Relaxed structures: SbVSe4

In a sheet of SbVSe4, every Se atom was replaced by S or Te. Each began in the structure of SbVSe4, and the atoms and the in-plane lattice relaxed within its symmetry.

A sheet of SbVSe4, spin-polarized, relaxed in PBE (GPAW):
6
Lattice="3.6115 0 0 0 6.6942 0 0 0 16.0736" pbc="T T F"
Se 1.806 1.362 6.481
Se 0 4.38 6.56
Sb 0 0 8.037
V 1.806 3.347 8.037
Se 0 2.314 9.514
Se 1.806 5.332 9.592

A sheet of SbVS4, spin-polarized, relaxed in PBE (GPAW):
6
Lattice="3.5052 0 0 0 6.3447 0 0 0 15.9666" pbc="T T F"
S 1.753 1.292 6.556
S 0 4.141 6.623
Sb 0 0 7.983
V 1.753 3.172 7.983
S 0 2.204 9.344
S 1.753 5.053 9.411

A sheet of SbVTe4, spin-polarized, relaxed in PBE (GPAW):
6
Lattice="3.7536 0 0 0 7.3147 0 0 0 16.4077" pbc="T T F"
Te 1.877 1.563 6.489
Te 0 4.815 6.573
Sb 0 0 8.204
V 1.877 3.657 8.204
Te 0 2.499 9.835
Te 1.877 5.752 9.919

A sheet of SbVS4, held on the lattice of SbVSe4, spin-polarized, relaxed in PBE (GPAW):
6
Lattice="3.6133 0 0 0 6.6983 0 0 0 16.0736" pbc="T T F"
S 1.807 1.39 6.674
S 0 4.358 6.727
Sb 0 0 8.037
V 1.807 3.349 8.037
S 0 2.34 9.347
S 1.807 5.308 9.399
